Crystal record: HfFeNi (Imma)

HfFeNi was built from ZrNi2 (Fd-3m) by replacing Zr by Hf, then making a 1 + 1 superlattice of Ni and Fe (001) planes.

Method
PBE: plane-wave DFT (VASP), gave the structure
MACE-MPA-0: machine-learned potential, relaxed for itself
LAK: meta-GGA DFT (VASP), at the PBE geometry
LDA (VWN): all-electron DFT (FLEUR), at the PBE geometry

Computing times, on virtual CPUs of a shared server
Method | k-points | One run
PBE (VASP) | 10×10×10 | not given
LDA (VWN) (FLEUR) | 10×10×10 | 11 min on 8 CPUs
LAK (VASP) | 10×10×10 | not given
MACE-MPA-0 | n/a | under 1 s on 1 CPU
One run is the wall time to compute the 6-atom cell from scratch, at fixed geometry with those k-points, plus any analysis of its bands, orbitals and charges, which differs between methods.

The density of states is a broadened average over interpolated bands, and can be 20% or more from the value at the Fermi level itself. Bulk HfFeNi (1 + 1 superlattice) was computed with parallel spins. At its relaxed geometry under PBE, one antiparallel start ends about 115 meV per magnetic atom higher, and no other order was tried.

Structure
The crystal is orthorhombic (Imma). Its primitive cell in fractional coordinates:
a, b, c = 4.854, 4.901, 4.923 Å; α, β, γ = 60.15°, 119.54°, 90°
Fe 0.375 0.375 0.25
Fe 0.875 0.375 0.25
Ni 0.375 0.875 0.75
Ni 0.375 0.375 0.75
Hf 0.9969 0.0031 0.9939
Hf 0.7531 0.7469 0.5061

Stability
At 0 K, MACE-MPA-0 finds no imaginary vibration in a supercell of 48 atoms.

Properties
Property | Method and value
Formation energy (eV/atom) | PBE gives −0.357, MACE-MPA-0 gives −0.380
Spin moment per atom (μB) | PBE gives 0.51, LAK gives 0.71, LDA (VWN) gives 0.45
Volume per atom (Å³) | PBE gives 13.93, MACE-MPA-0 gives 14.09
Bulk modulus (GPa) | MACE-MPA-0 gives 164
Density of states within 0.4 eV of E_F (states/eV per atom) | PBE gives 1.07, LAK gives 0.81, LDA (VWN) gives 1.14

It has no band gap in PBE, and the states at the Fermi level are mainly Fe d and Ni d.